Relaxed structures: NbTi3C4

Biaxial strain was applied to NbTi3C4 in the (001) plane. Positive strain is tensile. Indices refer to the conventional cell of the ordered crystal (Pmmm). On the cubic axes of the simpler crystal in which Ti and Nb aren't told apart, (001) is of the type {110}. The atoms and the rest of the lattice relaxed, so that the only stress is the imposed one.

NbTi3C4 (Pmmm), -2.4% biaxial strain in the (001) plane, relaxed in PBEsol (GPAW):
{"group": "Pmmm", "cell": {"a": 2.998, "b": 4.232, "c": 6.218}, "sites": [["C", "1e", 0, 0.5, 0], ["C", "1g", 0, 0.5, 0.5], ["C", "2s", 0.5, 0, 0.2454], ["Nb", "1c", 0, 0, 0.5], ["Ti", "1a", 0, 0, 0], ["Ti", "2t", 0.5, 0.5, 0.2464]]}

NbTi3C4 (Pmmm), -1.2% biaxial strain in the (001) plane, relaxed in PBEsol (GPAW):
{"group": "Pmmm", "cell": {"a": 3.034, "b": 4.284, "c": 6.175}, "sites": [["C", "1e", 0, 0.5, 0], ["C", "1g", 0, 0.5, 0.5], ["C", "2s", 0.5, 0, 0.2456], ["Nb", "1c", 0, 0, 0.5], ["Ti", "1a", 0, 0, 0], ["Ti", "2t", 0.5, 0.5, 0.2466]]}

NbTi3C4 (Pmmm), +1.2% biaxial strain in the (001) plane, relaxed in PBEsol (GPAW):
{"group": "Pmmm", "cell": {"a": 3.108, "b": 4.388, "c": 6.093}, "sites": [["C", "1e", 0, 0.5, 0], ["C", "1g", 0, 0.5, 0.5], ["C", "2s", 0.5, 0, 0.246], ["Nb", "1c", 0, 0, 0.5], ["Ti", "1a", 0, 0, 0], ["Ti", "2t", 0.5, 0.5, 0.247]]}

NbTi3C4 (Pmmm), +2.4% biaxial strain in the (001) plane, relaxed in PBEsol (GPAW):
{"group": "Pmmm", "cell": {"a": 3.145, "b": 4.44, "c": 6.056}, "sites": [["C", "1e", 0, 0.5, 0], ["C", "1g", 0, 0.5, 0.5], ["C", "2s", 0.5, 0, 0.2461], ["Nb", "1c", 0, 0, 0.5], ["Ti", "1a", 0, 0, 0], ["Ti", "2t", 0.5, 0.5, 0.2472]]}

NbTi3C4 (Pmmm), +2.4% biaxial strain in the (001) plane, other dimensions held, relaxed in PBEsol (GPAW):
{"group": "Pmmm", "cell": {"a": 3.145, "b": 4.44, "c": 6.132}, "sites": [["C", "1e", 0, 0.5, 0], ["C", "1g", 0, 0.5, 0.5], ["C", "2s", 0.5, 0, 0.2465], ["Nb", "1c", 0, 0, 0.5], ["Ti", "1a", 0, 0, 0], ["Ti", "2t", 0.5, 0.5, 0.2471]]}
